Relaxed structures: Fe2Pt2Ni3

Films of Fe2Pt2Ni3 were cut with (001) or (101) faces. Each has the bulk's composition, and bare surfaces. Indices refer to the conventional cell of the ordered crystal (I4/mmm). The in-plane lattice was held at the bulk's, and all atoms relaxed.

Fe2Pt2Ni3 (I4/mmm), spin-polarized, relaxed in PBEsol:
{"group": "I4/mmm", "cell": {"a": 2.631, "c": 24.642}, "sites": [["Fe", "4e", 0, 0, 0.2142], ["Ni", "2b", 0, 0, 0.5], ["Ni", "4e", 0, 0, 0.0632], ["Pt", "4e", 0, 0, 0.3612]]}

The (001) surface of Fe2Pt2Ni3 (I4/mmm), 12.4 Å film, spin-polarized, relaxed in PBEsol:
7
Lattice="2.6303 0 0 0 2.6303 0 0 0 23.5867" pbc="T T F"
Fe 1.315 1.315 6.534
Pt 0 0 8.367
Ni 1.315 1.315 10.235
Ni 0 0 11.793
Ni 1.315 1.315 13.351
Pt 0 0 15.219
Fe 1.315 1.315 17.053

The (101) surface of Fe2Pt2Ni3 (I4/mmm), 7.8 Å film, spin-polarized, relaxed in PBEsol:
21
Lattice="2.6303 0 0 -1.3151 12.3945 0 0 0 20.5037" pbc="T T F"
Ni 1.315 10.938 6.744
Fe 1.315 6.976 7.134
Pt 1.315 3.458 7.33
Ni 1.315 0.269 7.746
Pt 0 9.055 7.808
Fe 0 5.392 8.385
Ni 0 1.906 8.874
Ni 1.315 11.124 9.09
Fe 1.315 7.375 9.486
Pt 1.315 3.858 10.013
Ni 1.315 0.415 10.252
Pt 0 9.366 10.491
Fe 0 5.849 11.018
Ni 0 2.1 11.414
Ni 1.315 11.318 11.63
Fe 1.315 7.832 12.119
Pt 1.315 4.169 12.696
Ni 1.315 0.56 12.757
Pt 0 9.767 13.174
Fe 0 6.248 13.369
Ni 0 2.286 13.76
